Relaxed structures: RuIr

Films of RuIr with (11-20) faces were cut to different thicknesses. Each has the bulk's composition, and bare surfaces. The in-plane lattice was held at the bulk's, and all atoms relaxed.

RuIr (P-6m2), relaxed in PBE (GPAW):
{"group": "P-6m2", "cell": {"a": 2.732, "c": 4.359}, "sites": [["Ir", "1d", "1/3", "2/3", 0.5], ["Ru", "1a", 0, 0, 0]]}

The (11-20) surface of RuIr (P-6m2), 5.5 Å film, relaxed in PBE (GPAW):
8
Lattice="4.3592 0 0 0 4.732 0 0 0 17.1036" pbc="T T F"
Ir 2.18 0.897 6.617
Ru 0 2.244 6.644
Ir 2.18 3.254 7.853
Ru 0 4.647 7.873
Ru 0 2.281 9.231
Ir 2.18 0.888 9.251
Ir 2.18 3.263 10.486
Ru 0 4.61 10.46

The (11-20) surface of RuIr (P-6m2), 6.8 Å film, relaxed in PBE (GPAW):
10
Lattice="4.3592 0 0 0 4.732 0 0 0 18.4715" pbc="T T F"
Ir 2.18 0.85 6.641
Ru 0 2.29 6.636
Ir 2.18 3.231 7.837
Ru 0 4.652 7.855
Ir 2.18 0.809 9.236
Ru 0 2.384 9.236
Ir 2.18 3.231 10.635
Ru 0 4.652 10.617
Ir 2.18 0.85 11.831
Ru 0 2.29 11.835

The (11-20) surface of RuIr (P-6m2), 8.2 Å film, relaxed in PBE (GPAW):
12
Lattice="4.3592 0 0 0 4.732 0 0 0 19.8394" pbc="T T F"
Ru 0 2.296 6.621
Ir 2.18 0.869 6.655
Ir 2.18 3.239 7.852
Ru 0 4.648 7.861
Ir 2.18 0.798 9.241
Ru 0 2.345 9.222
Ir 2.18 3.164 10.599
Ru 0 4.711 10.617
Ir 2.18 0.873 11.987
Ru 0 2.282 11.979
Ir 2.18 3.235 13.185
Ru 0 4.662 13.219

The (11-20) surface of RuIr (P-6m2), 9.6 Å film, relaxed in PBE (GPAW):
14
Lattice="4.3592 0 0 0 4.732 0 0 0 21.2073" pbc="T T F"
Ir 2.18 0.87 6.636
Ru 0 2.285 6.633
Ir 2.18 3.239 7.842
Ru 0 4.656 7.864
Ir 2.18 0.803 9.249
Ru 0 2.356 9.219
Ir 2.18 3.153 10.604
Ru 0 4.708 10.604
Ir 2.18 0.803 11.959
Ru 0 2.356 11.989
Ru 0 4.656 13.343
Ir 2.18 3.239 13.366
Ir 2.18 0.87 14.571
Ru 0 2.285 14.574
